Crystal record: CoCu3Al4 (Cmmm)

This crystal was derived from RuCu3Al4 (Cmmm; itself made from AlCu by substitution) by replacing Ru by Co.

We optimised the atoms and lattice with plane-wave r2SCAN in VASP, keeping the symmetry. For comparison we relaxed it with the machine-learned potential MACE-MPA-0.

Computing times, on virtual CPUs of a shared Intel Xeon server
Method | k-points | One run
r2SCAN (VASP) | 7×7×12 | not given
r2SCAN (GPAW) | 7×7×12 | 6.3 min on 8 CPUs
MACE-MPA-0 | n/a | under 1 s on 1 CPU
One run is the wall time to compute the 8-atom cell from scratch, at fixed geometry with those k-points, plus any analysis of its bands, orbitals and charges, which differs between methods.

The properties listed below are for a state with no moment on Co. The density of states is a broadened average over interpolated bands, and can be 20% or more from the value at the Fermi level itself.

{"space_group": "Cmmm (No. 65)", "abc_angstrom": [5.944, 11.673, 2.866], "angles": [90, 90, 90], "sites": [["Al", "8p", 0.2605, 0.1208, 0], ["Cu", "4j", 0, 0.2458, 0.5], ["Cu", "2d", 0, 0, 0.5], ["Co", "2c", 0, 0.5, 0.5]]}

At 0 K, MACE-MPA-0 finds no imaginary vibration in a supercell of 16 atoms.

Property | Method and value
Formation energy (eV/atom) | r2SCAN gives −0.317, MACE-MPA-0 gives −0.304
Volume per atom (Å³) | r2SCAN gives 12.43, MACE-MPA-0 gives 12.70
Bulk modulus (GPa) | MACE-MPA-0 gives 137
Density of states at E_F (states/eV per atom) | r2SCAN gives 0.27

It has no band gap in r2SCAN.